LiSrEuPb3 (Fmmm)

The starting structure is that of LiSr2Ge3 (Fmmm), with the Sr on one of its sites replaced by Eu, and Ge replaced by Pb.

VASP relaxed the atoms and the lattice in PBE+U, with PBE PAW potentials (Li_sv, Sr_sv, Eu, Pb_d), a 520 eV cutoff, Gaussian smearing of 0.1 eV, U = 6 eV on Eu f and 5×5×5 k-points along the computed cell's own vectors. The spins are collinear and spin–orbit coupling is left out, so no moment has an orbital part. An atom's moment is the part within a sphere round it, so the atoms' moments needn't add up to the cell's. In a test, a search of spin orders like the one below ended with antiparallel spins for three in four known antiferromagnets, and with parallel ones for seven in eight ferromagnets.

Computing times, on virtual CPUs of a shared server
Method | k-points | Work | Runs | Total CPU time
PBE+U (VASP) | 5×5×5 | 1 cell of 12 atoms, relaxed | 8 | 31 h
A total includes any relaxation, mostly from another method's geometry, and further runs for band edges, spin states, other properties or references, whose cells and meshes can differ.

A machine-learned potential finds that the relaxed structure, once disturbed, distorts and gains about 26 meV per atom or more. The atoms moved far, or the cell changed much in shape, as it relaxed. So its bonds may not be those of the starting structure. The PBE+U formation energy is against the pure elements, each relaxed by the same method, and has no fitted corrections. In a test on known compounds, such values lay typically 0.05 eV per atom from measured enthalpies, and over 0.18 in one case of ten. It doesn't show whether the crystal is stable against other compounds.

The crystal is orthorhombic, Fmmm (No. 69), with a = 7.998 Å, b = 10.493 Å, c = 18.080 Å. These and the sites are of the conventional cell, and the computed one has 12 atoms.

Element | Site | Position | Spin moment in PBE+U (μB)
Li | 8i | 0, 0, 0.3332 | 0.00
Sr | 8f | 1/4, 1/4, 1/4 | 0.00
Eu | 8g | 0.2367, 0, 0 | 6.76
Pb | 16m | 0, 0.2608, 0.0857 | −0.01
Pb | 8i | 0, 0, 0.1719 | 0.00

Net spin moment of the 12-atom cell: PBE+U gives 14.31 μB
Formation energy: PBE+U gives −0.389 eV/atom
Volume: PBE+U gives 31.61 Å³ per atom

In PBE+U the state given has parallel spins, and no gap or one of under 0.1 eV. Its spins started with sizes of 7 μB on Eu. The crystal was first relaxed from a start with parallel spins, and two other patterns of signs were then tried at that geometry. The first state is the one given. The nearest other had antiparallel spins that cancel, and lay within 1 meV per atom of Eu of it, above or below. So small a difference leaves the true order open. The relaxation kept the symmetry of the atoms and their starting spins. Any distortions of under 0.02 Å were then averaged out.